Relaxed structures from a DFT study of interstitial W in ZrSiO4 (I41/amd)

They can include metastable forms and reference structures, such as a clean host or a free molecule. Learned potentials proposed many of the starting structures, and made any amorphous part.

A periodic cell (O168Si42WZr42, charge -4), relaxed in r2SCAN:
253
Lattice="-13.2452 0 5.988 -6.6226 -13.2452 0 3.3113 3.3113 14.9701" pbc="T T T"
O -4.516 -8.244 0.292
Si -3.313 -4.974 0.756
O -7.083 -12.921 1.101
O -6.725 -10.319 1.258
O -9.926 -12.81 1.814
O -3.306 -6.188 1.83
O -3.324 -3.753 1.827
Si -6.622 -4.972 2.243
Zr -3.307 -1.649 2.241
Si -6.37 -11.499 2.409
O -7.853 -8.211 2.692
O -5.414 -8.239 2.704
O -1.254 -1.711 2.698
O -5.405 -1.649 2.669
O -11.991 -11.589 3.312
O -7.842 -4.956 3.318
O -5.403 -4.952 3.315
O -7.773 -11.605 3.379
Zr -9.86 -11.592 3.741
O -5.499 -10.798 3.665
Zr -3.315 -4.987 3.738
Si -6.621 -1.647 3.742
Si -6.644 -8.24 3.773
Zr -9.93 -4.948 3.751
O -9.915 -9.488 4.18
O -9.947 -7.046 4.185
O -3.309 -7.049 4.192
O -9.929 -2.86 4.156
O -3.33 -2.888 4.173
O -3.312 -0.441 4.168
O -13.263 -9.496 4.796
O -13.233 -7.06 4.806
O -6.593 -6.989 4.818
O -6.605 -2.869 4.808
O -6.623 -0.431 4.813
O 0.019 -0.427 4.833
O -6.878 -9.343 4.952
Zr -13.326 -11.59 5.239
Zr -13.248 -4.984 5.248
Zr -6.613 -4.943 5.244
Si -3.316 -1.663 5.234
Si -9.927 -1.631 5.242
Zr -6.626 -11.493 5.269
Si -9.947 -8.27 5.252
O -15.407 -11.607 5.601
O -11.193 -11.588 5.667
O -8.746 -11.584 5.685
O -11.147 -4.96 5.674
O -8.71 -4.971 5.671
O -4.527 -4.964 5.671
O -2.087 -4.965 5.671
O -11.181 -8.301 6.307
O -4.542 -8.311 6.295
O -15.32 -8.219 6.294
O -11.158 -1.768 6.296
O -8.682 -1.706 6.281
O -4.531 -1.658 6.311
O -2.095 -1.664 6.307
O -8.764 -8.214 6.365
Si -16.81 -11.503 6.57
Zr -13.341 -1.687 6.64
Si -9.98 -11.593 6.734
Zr -13.265 -8.298 6.736
Si -9.927 -4.98 6.749
Si -3.307 -4.975 6.741
Zr -6.63 -1.635 6.744
Zr -6.648 -8.239 6.753
O -13.289 -3.803 7.128
O -13.3 -10.376 7.157
O -6.644 -10.351 7.195
O -13.228 -6.219 7.172
O -6.625 -6.163 7.174
O -6.595 -3.737 7.165
O -6.633 0.435 7.171
O -0.038 0.429 7.192
W -11.596 0.15 7.494
O -16.459 -10.321 7.723
O -9.957 -10.375 7.814
O -9.957 -6.21 7.812
O -3.315 -6.2 7.806
O -9.883 -3.799 7.848
O -3.304 -3.757 7.813
O -3.33 0.431 7.811
O -9.481 0.331 7.875
Si -13.308 -11.589 8.248
Zr -16.559 -8.334 8.239
Zr -9.945 -8.29 8.242
Zr -3.314 -8.31 8.223
Si -13.248 -4.984 8.228
Si -6.61 -4.947 8.245
Zr -3.294 -1.663 8.226
Si -0.028 1.655 8.242
Zr -9.841 -1.684 8.328
O -14.453 -8.252 8.654
O -12.023 -8.293 8.669
O -7.847 -8.264 8.668
O -5.405 -8.261 8.665
O -12.021 -1.774 8.675
O -7.746 -1.721 8.669
O -5.341 -1.657 8.682
O -1.214 -1.657 8.652
O -12.039 -11.586 9.279
O -14.462 -4.974 9.309
O -12.028 -4.964 9.305
O -7.825 -4.964 9.32
O -5.387 -4.961 9.31
O -1.249 1.658 9.313
O 1.194 1.65 9.303
O -14.468 -11.554 9.367
Zr -16.763 -11.682 9.516
Si -13.248 -8.271 9.734
Si -6.624 -8.272 9.738
Zr -9.926 -4.982 9.73
Zr -3.297 -5.001 9.744
Si -13.255 -1.634 9.724
Si 0.003 -1.642 9.721
Zr -3.351 1.647 9.733
Si -6.557 -1.67 9.752
O -16.49 -9.496 10.125
O -3.278 -7.084 10.142
O -9.926 -9.507 10.167
O -9.924 -7.07 10.165
O -9.888 -2.941 10.235
O -3.282 -2.894 10.165
O -9.895 -0.487 10.227
O -3.299 -0.449 10.158
O -13.234 -9.479 10.817
O -6.654 -9.507 10.783
O -13.242 -7.045 10.801
O -6.64 -7.047 10.797
O -13.249 -2.86 10.814
O -6.576 -2.887 10.826
O -6.593 -0.453 10.821
O -0.009 -0.426 10.791
Zr -13.314 -11.585 11.21
Si -16.555 -8.31 11.21
Si -9.915 -8.289 11.24
Si -3.315 -8.318 11.223
Zr -6.606 -4.976 11.243
Zr -13.247 -4.949 11.224
Si -3.299 -1.669 11.229
Zr -0.025 1.668 11.216
Si -9.913 -1.695 11.273
O -4.511 -4.983 11.647
O -4.556 1.643 11.637
O 2.066 1.623 11.608
O -17.797 -11.709 11.695
O -11.153 -4.986 11.661
O -8.704 -4.995 11.664
O -2.075 -5.01 11.671
O -2.118 1.643 11.655
O -15.278 -11.621 11.757
O -4.594 -8.302 12.184
O -15.345 -8.287 12.305
O -11.145 -8.275 12.298
O -8.7 -8.286 12.313
O -11.138 -1.699 12.337
O -8.695 -1.691 12.347
O -4.519 -1.667 12.301
O -2.083 -1.65 12.301
Zr -13.243 -8.281 12.716
Zr -6.556 -8.274 12.746
Si -9.928 -4.982 12.725
Si -3.304 -5.004 12.747
Zr -13.235 -1.63 12.708
Zr -6.606 -1.647 12.741
Zr 0 -1.643 12.721
Si -9.937 1.611 12.71
Si -3.346 1.642 12.718
O -6.659 -10.38 13.136
O -13.247 -6.18 13.144
O -6.623 -6.169 13.148
O -13.243 -3.739 13.144
O -0.048 0.434 13.129
O -13.219 -10.361 13.16
O -6.613 -3.74 13.161
O -6.596 0.422 13.171
O -16.595 -10.398 13.782
O -9.966 -10.379 13.787
O -9.931 -6.198 13.798
O -3.378 -6.187 13.833
O -9.921 -3.764 13.799
O -3.305 -3.739 13.773
O -9.932 0.411 13.826
O -3.342 0.424 13.792
Zr -9.905 -8.289 14.221
Si -13.244 -4.959 14.212
Si -6.611 -4.961 14.229
Zr -9.922 -1.663 14.242
Zr -3.302 -1.678 14.228
Si -0.07 1.648 14.205
Si -6.625 1.657 14.218
Zr -3.107 -8.376 14.434
O -14.456 -8.282 14.625
O -12.013 -8.259 14.63
O -5.404 -8.244 14.585
O -7.835 -8.273 14.675
O -12.017 -1.655 14.653
O -7.83 -1.659 14.667
O -5.394 -1.661 14.657
O -1.223 -1.636 14.655
O -14.462 -4.956 15.284
O -12.018 -4.955 15.275
O -7.836 -4.972 15.295
O -5.409 -4.931 15.311
O 1.119 1.588 15.285
O -7.85 1.658 15.279
O -5.413 1.652 15.301
O -1.285 1.659 15.274
Si -13.236 -8.276 15.697
Si -6.565 -8.277 15.707
Zr -9.916 -4.975 15.713
Zr -3.301 -5.021 15.718
Si -6.611 -1.653 15.733
Zr -9.95 1.646 15.691
Zr -3.337 1.654 15.722
O -16.564 -9.519 16.098
O -9.925 -9.497 16.136
O -9.915 -7.058 16.141
O -9.904 -2.881 16.135
O -3.308 -2.872 16.137
O -3.318 -0.433 16.148
O -9.936 -0.452 16.152
O -13.222 -9.502 16.748
O -13.24 -7.039 16.749
O -6.57 -7.06 16.796
O -13.248 -2.858 16.78
O -6.618 -2.868 16.808
O -6.614 -0.428 16.795
Si -9.894 -8.279 17.216
Zr -6.597 -4.973 17.226
Zr -13.216 -4.934 17.2
Si -9.927 -1.671 17.218
Zr -6.64 1.682 17.224
O -8.686 -4.981 17.647
O -11.102 -4.898 17.586
O -8.732 1.615 17.598
O -4.532 1.66 17.644
O -15.324 -8.385 18.231
O -11.13 -8.273 18.262
O -11.158 -1.692 18.273
O -8.709 -1.673 18.288
Zr -13.251 -8.186 18.678
Si -9.92 -4.964 18.701
Si -9.956 1.615 18.663
O -12.983 -6.038 19
O -13.278 -3.689 19.136
O -6.649 2.887 19.115
O -9.98 0.37 19.705
O -9.971 2.823 19.709
Si -13.219 -4.938 20.184
O -14.372 -7.492 20.282
O -12.035 -1.663 20.629

A periodic cell (O168Si42WZr42, charge +6), relaxed in r2SCAN:
253
Lattice="-13.2452 0 5.988 -6.6226 -13.2452 0 3.3113 3.3113 14.9701" pbc="T T T"
O -4.561 -8.214 0.379
Si -3.313 -5.027 0.708
O -6.45 -10.312 1.079
O -6.829 -12.92 1.321
O -9.604 -12.796 1.773
O -3.305 -6.2 1.833
O -3.328 -3.818 1.804
Zr -3.475 -1.872 2.15
Si -5.365 -10.284 2.237
Si -6.608 -4.934 2.234
O -7.849 -8.253 2.618
O -1.197 -1.763 2.648
O -5.408 -1.585 2.677
W -1.299 0.269 2.702
O -5.425 -8.683 2.759
O -12.073 -11.643 3.314
O -7.964 -11.335 3.344
O -7.826 -4.933 3.303
O -5.378 -4.925 3.296
O -5.378 -11.358 3.412
Zr -9.927 -4.916 3.727
Si -6.655 -1.625 3.736
Si -6.738 -8.272 3.775
Zr -3.315 -4.979 3.787
Zr -10.173 -11.335 3.906
O -2.995 -0.357 4.029
O -3.333 -7.089 4.139
O -9.921 -6.994 4.145
O -3.3 -2.814 4.122
O -9.949 -9.386 4.203
O -9.921 -2.852 4.154
O -0.165 -0.258 4.254
O -6.553 -7.023 4.743
O -13.219 -9.528 4.811
O -13.261 -7.098 4.821
O -6.597 -2.844 4.799
O -6.658 -0.405 4.803
O -6.767 -9.46 4.874
Zr -13.235 -5.038 5.202
Zr -6.626 -4.925 5.216
Si -9.886 -1.633 5.216
Si -3.204 -1.587 5.191
Zr -13.34 -11.591 5.281
Zr -6.584 -11.453 5.343
Si -9.924 -8.15 5.272
O -8.71 -4.953 5.648
O -4.521 -4.948 5.635
O -2.093 -4.95 5.644
O -17.862 -11.779 5.652
O -11.189 -11.55 5.715
O -15.4 -11.525 5.723
O -8.741 -11.547 5.665
O -11.158 -4.96 5.66
O -4.465 -1.504 6.202
O -15.361 -8.343 6.335
O -4.548 -8.335 6.265
O -11.145 -8.225 6.32
O -8.695 -8.189 6.316
O -11.119 -1.623 6.28
O -8.686 -1.634 6.31
O -1.998 -1.602 6.264
Zr -13.162 -1.837 6.594
Si -16.648 -11.713 6.699
Zr -13.205 -8.299 6.722
Si -9.93 -4.965 6.723
Si -3.312 -4.948 6.726
Zr -6.579 -1.643 6.71
Si -9.929 -11.565 6.78
Zr -6.613 -8.219 6.779
O -6.622 -6.156 7.123
O -13.263 -3.808 7.127
O -6.61 -3.721 7.133
O -0.002 0.425 7.073
O -13.263 -10.37 7.166
O -6.599 -10.383 7.177
O -13.262 -6.231 7.163
O -6.65 0.445 7.156
O -17.005 -10.384 7.713
O -9.926 -10.339 7.822
O -9.94 -6.173 7.81
O -3.323 -6.175 7.781
O -9.924 -3.742 7.79
O -3.31 -3.707 7.768
O -3.298 0.449 7.814
O -9.945 0.443 7.871
Si -13.241 -11.589 8.239
Zr -3.306 -8.272 8.215
Zr -16.412 -8.181 8.23
Si -13.253 -5.017 8.229
Si -6.627 -4.94 8.21
Zr -9.852 -1.708 8.225
Zr -3.302 -1.631 8.232
Si 0.007 1.605 8.228
Zr -9.919 -8.255 8.257
O -7.828 -8.272 8.648
O -5.402 -8.262 8.637
O -11.986 -1.803 8.579
O -7.816 -1.651 8.647
O -5.383 -1.638 8.612
O -14.432 -8.302 8.652
O -12.009 -8.3 8.651
O -1.206 -1.669 8.681
O -14.489 -11.554 9.283
O -12.027 -11.597 9.306
O -12.042 -4.954 9.305
O -7.849 -4.955 9.28
O -5.411 -4.956 9.275
O -14.476 -4.948 9.298
O -1.215 1.613 9.287
O 1.225 1.597 9.291
Zr -9.922 -11.576 9.739
Si -13.205 -8.304 9.736
Si -6.612 -8.28 9.725
Zr -9.931 -4.982 9.727
Zr -3.33 -4.951 9.7
Si -13.122 -1.831 9.683
Si -6.59 -1.65 9.713
Si 0.005 -1.671 9.773
Zr -16.464 -11.69 9.861
O -16.496 -9.527 10.098
O -3.329 -7.043 10.125
O -3.319 -2.856 10.129
O -3.302 -0.425 10.139
O -9.916 -9.492 10.163
O -9.933 -7.059 10.158
O -9.941 -2.894 10.152
O -9.973 -0.478 10.168
O -13.237 -9.517 10.802
O -6.616 -9.505 10.79
O -13.247 -7.071 10.785
O -6.626 -7.063 10.796
O -6.601 -2.867 10.782
O -6.619 -0.425 10.778
O 0.008 -0.446 10.824
O -13.198 -2.831 10.885
Si -16.553 -8.323 11.207
Si -9.935 -8.276 11.236
Si -3.34 -8.265 11.183
Zr -13.233 -5.028 11.239
Zr -6.645 -4.96 11.195
Si -9.948 -1.7 11.248
Si -3.31 -1.644 11.212
Zr -6.575 1.646 11.245
Zr 0.004 1.647 11.217
O -8.73 -4.966 11.639
O -4.563 -4.951 11.608
O -2.11 -4.931 11.626
O -4.514 1.67 11.645
O -2.073 1.679 11.649
O 2.088 1.668 11.643
O -17.762 -11.623 11.689
O -15.329 -11.639 11.674
O -11.169 -4.976 11.65
O -15.342 -8.291 12.278
O -11.159 -8.276 12.303
O -8.719 -8.275 12.317
O -4.543 -8.269 12.283
O -8.732 -1.675 12.308
O -11.205 -1.622 12.278
O -4.53 -1.628 12.285
O -2.094 -1.647 12.293
Zr -13.248 -8.304 12.725
Zr -6.647 -8.276 12.684
Si -9.943 -4.969 12.72
Si -3.344 -4.929 12.659
Zr -6.62 -1.658 12.701
Zr 0 -1.672 12.72
Si -3.294 1.683 12.714
Si -9.914 1.632 12.771
Zr -13.222 -1.752 12.869
O -13.253 -10.382 13.14
O -13.26 -6.212 13.133
O -6.673 -6.2 13.141
O -6.646 -3.745 13.123
O -6.616 0.427 13.137
O 0.003 0.431 13.148
O -6.585 -10.352 13.164
O -13.254 -3.791 13.172
O -3.34 -6.145 13.741
O -16.55 -10.375 13.801
O -9.934 -10.354 13.799
O -9.934 -6.185 13.801
O -9.968 -3.743 13.787
O -3.368 -3.718 13.756
O -9.926 0.413 13.823
O -3.306 0.462 13.786
Zr -3.33 -8.223 14.122
Zr -9.961 -8.266 14.224
Si -13.263 -5.021 14.236
Si -6.687 -4.962 14.184
Zr -9.904 -1.666 14.246
Zr -3.315 -1.6 14.181
Si -6.641 1.644 14.211
Si 0.018 1.656 14.201
O -14.475 -8.279 14.629
O -12.035 -8.276 14.643
O -1.226 -1.684 14.635
O -7.83 -1.649 14.633
O -5.384 -1.647 14.637
O -7.835 -8.337 14.691
O -5.356 -8.154 14.666
O -12.024 -1.678 14.678
O -14.485 -4.99 15.292
O -12.046 -5 15.305
O -5.459 -4.981 15.262
O -7.872 -4.949 15.294
O -7.85 1.648 15.289
O 1.216 1.603 15.315
O -5.419 1.657 15.281
O -1.221 1.663 15.284
Zr -3.418 -4.856 15.568
Si -13.262 -8.275 15.705
Si -6.6 -8.152 15.679
Zr -9.972 -4.966 15.711
Si -6.61 -1.627 15.698
Zr -9.931 1.653 15.722
Zr -3.376 1.677 15.679
O -16.577 -9.492 16.12
O -9.932 -2.885 16.14
O -3.285 -0.413 16.123
O -9.978 -9.5 16.151
O -9.946 -7.058 16.153
O -3.274 -2.877 16.163
O -9.921 -0.441 16.157
O -13.263 -9.49 16.782
O -13.27 -7.065 16.794
O -6.707 -7.053 16.848
O -13.247 -2.894 16.815
O -6.606 -2.851 16.768
O -6.623 -0.418 16.78
Si -10.002 -8.278 17.21
Zr -13.271 -4.978 17.225
Zr -6.68 -4.875 17.187
Si -9.929 -1.667 17.216
Zr -6.632 1.668 17.198
O -8.725 -4.97 17.645
O -8.708 1.702 17.642
O -4.533 1.655 17.615
O -11.177 -5.001 17.651
O -15.375 -8.26 18.266
O -11.191 -8.255 18.314
O -11.146 -1.681 18.294
O -8.708 -1.685 18.288
Zr -13.285 -8.279 18.666
Si -9.953 -4.995 18.706
Si -9.938 1.682 18.688
O -6.571 2.901 19.124
O -13.341 -6.216 19.179
O -13.25 -3.767 19.156
O -9.907 0.421 19.737
O -9.965 2.867 19.816
Si -13.291 -4.979 20.23
O -12.016 -1.689 20.63

A periodic cell (O168Si42WZr42, charge -3, atomic moments summing to 0.9 μB), relaxed in r2SCAN:
253
Lattice="-13.2452 0 5.988 -6.6226 -13.2452 0 3.3113 3.3113 14.9701" pbc="T T T"
O -4.521 -8.248 0.292
Si -3.315 -4.968 0.754
O -7.007 -12.94 0.999
O -6.694 -10.326 1.232
O -9.909 -12.807 1.809
O -3.312 -6.183 1.828
O -3.32 -3.748 1.827
Si -6.624 -4.965 2.244
Zr -3.31 -1.647 2.24
Si -6.32 -11.465 2.411
O -7.85 -8.215 2.683
O -5.412 -8.243 2.704
O -1.241 -1.696 2.681
O -5.405 -1.644 2.674
O -11.99 -11.591 3.314
O -7.844 -4.953 3.317
O -5.404 -4.946 3.315
O -7.74 -11.593 3.357
Zr -9.855 -11.588 3.733
O -5.449 -10.804 3.675
Zr -3.317 -4.979 3.74
Zr -9.931 -4.95 3.746
Si -6.624 -1.644 3.744
Si -6.645 -8.237 3.77
O -9.91 -9.49 4.177
O -9.947 -7.049 4.181
O -3.315 -7.046 4.187
O -9.922 -2.861 4.158
O -3.325 -2.881 4.169
O -3.305 -0.436 4.162
O -13.27 -9.5 4.799
O -13.238 -7.066 4.807
O -6.597 -6.989 4.817
O -6.615 -2.865 4.812
O -6.634 -0.429 4.818
O 0.023 -0.423 4.828
O -6.869 -9.348 4.942
Zr -13.332 -11.59 5.247
Zr -13.252 -4.996 5.243
Zr -6.616 -4.942 5.243
Si -3.317 -1.656 5.233
Si -9.929 -1.632 5.241
Zr -6.624 -11.495 5.27
Si -9.946 -8.272 5.25
O -15.444 -11.597 5.625
O -11.197 -11.591 5.665
O -8.746 -11.585 5.671
O -11.152 -4.966 5.672
O -8.714 -4.981 5.666
O -4.531 -4.959 5.67
O -2.092 -4.965 5.67
O -11.18 -8.306 6.304
O -4.541 -8.311 6.293
O -15.328 -8.224 6.302
O -11.171 -1.773 6.287
O -8.697 -1.693 6.298
O -4.535 -1.652 6.306
O -2.098 -1.658 6.307
O -8.762 -8.219 6.362
Si -16.863 -11.469 6.571
Zr -13.351 -1.735 6.64
Si -9.979 -11.595 6.727
Zr -13.263 -8.3 6.737
Si -9.93 -5 6.743
Si -3.311 -4.972 6.741
Zr -6.63 -1.638 6.745
Zr -6.65 -8.239 6.753
O -13.296 -3.82 7.134
O -13.295 -10.377 7.156
O -6.647 -10.35 7.192
O -13.229 -6.228 7.171
O -6.628 -6.164 7.172
O -6.608 -3.737 7.165
O -6.651 0.435 7.176
O -0.039 0.432 7.188
W -11.595 0.134 7.484
O -9.953 -10.379 7.809
O -16.49 -10.328 7.75
O -9.961 -6.223 7.812
O -3.32 -6.195 7.808
O -9.881 -3.819 7.841
O -3.308 -3.753 7.813
O -3.326 0.432 7.807
O -9.558 0.307 7.979
Si -13.297 -11.586 8.246
Si -6.647 -11.588 8.24
Zr -16.558 -8.316 8.239
Zr -9.945 -8.297 8.242
Zr -3.316 -8.304 8.224
Si -13.252 -5.001 8.234
Si -6.615 -4.949 8.244
Zr -3.296 -1.66 8.226
Zr -9.832 -1.735 8.33
O -14.454 -8.255 8.654
O -12.024 -8.299 8.669
O -7.848 -8.265 8.675
O -5.406 -8.264 8.657
O -12.011 -1.773 8.683
O -7.754 -1.725 8.675
O -5.348 -1.652 8.676
O -1.217 -1.652 8.652
O -12.037 -11.588 9.285
O -14.466 -4.983 9.312
O -12.029 -4.968 9.305
O -7.829 -4.971 9.322
O -5.393 -4.957 9.308
O -1.241 1.663 9.316
O 1.201 1.651 9.3
O -14.462 -11.535 9.361
Zr -16.679 -11.63 9.611
Si -13.248 -8.273 9.735
Si -6.619 -8.272 9.735
Zr -9.931 -4.996 9.734
Zr -3.303 -4.992 9.742
Si -13.255 -1.632 9.725
Si 0 -1.641 9.723
Zr -3.341 1.645 9.73
Si -6.559 -1.668 9.752
O -16.458 -9.487 10.138
O -3.306 -7.081 10.147
O -9.928 -9.511 10.166
O -9.929 -7.075 10.166
O -9.889 -2.94 10.228
O -3.287 -2.888 10.163
O -9.971 -0.484 10.232
O -3.302 -0.445 10.157
O -13.237 -9.48 10.818
O -6.631 -9.499 10.793
O -6.618 -7.053 10.805
O -13.242 -7.047 10.802
O -13.261 -2.86 10.81
O -6.578 -2.883 10.827
O -6.6 -0.446 10.815
O -0.007 -0.424 10.793
Zr -13.296 -11.583 11.213
Si -16.55 -8.294 11.217
Si -9.92 -8.294 11.241
Si -3.319 -8.316 11.219
Zr -6.611 -4.97 11.242
Zr -13.252 -4.949 11.227
Si -3.304 -1.665 11.229
Zr -0.018 1.668 11.218
Si -9.932 -1.697 11.274
O -4.519 -4.963 11.642
O -4.552 1.647 11.641
O 2.073 1.632 11.618
O -17.802 -11.694 11.711
O -15.319 -11.624 11.69
O -11.156 -4.984 11.66
O -8.708 -5 11.662
O -2.08 -5.008 11.674
O -2.113 1.651 11.654
O -15.343 -8.268 12.311
O -11.147 -8.28 12.301
O -8.701 -8.286 12.311
O -4.553 -8.306 12.254
O -11.149 -1.717 12.345
O -8.702 -1.682 12.335
O -4.524 -1.661 12.3
O -2.088 -1.647 12.301
Zr -13.245 -8.275 12.719
Zr -6.574 -8.269 12.743
Si -9.931 -4.984 12.726
Si -3.314 -4.986 12.74
Zr -13.241 -1.633 12.711
Zr -6.614 -1.649 12.739
Zr -0.005 -1.641 12.72
Si -9.933 1.612 12.717
Si -3.339 1.647 12.718
O -6.651 -10.371 13.142
O -13.249 -6.179 13.145
O -6.624 -6.169 13.147
O -13.251 -3.739 13.144
O -0.05 0.44 13.128
O -13.239 -10.364 13.152
O -6.62 -3.74 13.16
O -6.616 0.431 13.16
O -16.569 -10.395 13.781
O -9.961 -10.375 13.789
O -9.935 -6.2 13.8
O -3.413 -6.176 13.819
O -9.919 -3.767 13.8
O -3.305 -3.735 13.78
O -9.917 0.411 13.823
O -3.336 0.43 13.793
Zr -9.914 -8.288 14.226
Si -13.249 -4.958 14.214
Si -6.616 -4.96 14.23
Zr -9.926 -1.668 14.24
Zr -3.305 -1.668 14.226
Si -6.628 1.659 14.218
Si -0.07 1.651 14.205
Zr -3.195 -8.321 14.339
O -14.462 -8.28 14.634
O -12.019 -8.265 14.63
O -5.411 -8.223 14.592
O -7.837 -8.273 14.671
O -12.021 -1.652 14.655
O -7.834 -1.657 14.662
O -5.398 -1.654 14.653
O -1.224 -1.629 14.655
O -14.467 -4.959 15.287
O -12.022 -4.953 15.276
O -7.839 -4.974 15.297
O -5.411 -4.931 15.311
O 1.125 1.587 15.279
O -7.848 1.661 15.283
O -5.411 1.655 15.293
O -1.28 1.665 15.28
Si -13.239 -8.275 15.702
Si -6.577 -8.269 15.71
Zr -9.922 -4.976 15.714
Zr -3.307 -5.003 15.718
Si -6.614 -1.65 15.73
Zr -9.945 1.643 15.693
Zr -3.335 1.658 15.721
O -16.581 -9.519 16.104
O -9.929 -9.495 16.141
O -9.922 -7.06 16.146
O -9.906 -2.883 16.135
O -3.308 -2.866 16.139
O -9.943 -0.453 16.15
O -3.319 -0.428 16.148
O -13.22 -9.5 16.756
O -6.577 -7.056 16.798
O -13.235 -7.038 16.753
O -13.253 -2.857 16.782
O -6.62 -2.866 16.805
O -6.615 -0.427 16.794
Si -9.897 -8.279 17.224
Zr -6.603 -4.966 17.224
Zr -13.22 -4.933 17.2
Si -9.931 -1.671 17.217
Zr -6.635 1.681 17.22
O -8.69 -4.984 17.648
O -11.108 -4.902 17.589
O -8.724 1.597 17.591
O -4.532 1.664 17.642
O -15.32 -8.372 18.218
O -11.131 -8.274 18.278
O -11.159 -1.692 18.275
O -8.712 -1.671 18.289
Zr -13.252 -8.187 18.676
Si -9.925 -4.969 18.7
Si -9.94 1.615 18.662
O -12.995 -6.043 19.01
O -13.277 -3.687 19.137
O -6.655 2.89 19.121
O -9.982 0.373 19.712
O -9.9 2.828 19.705
Si -13.222 -4.934 20.185
O -14.424 -7.499 20.273
O -12.035 -1.661 20.629
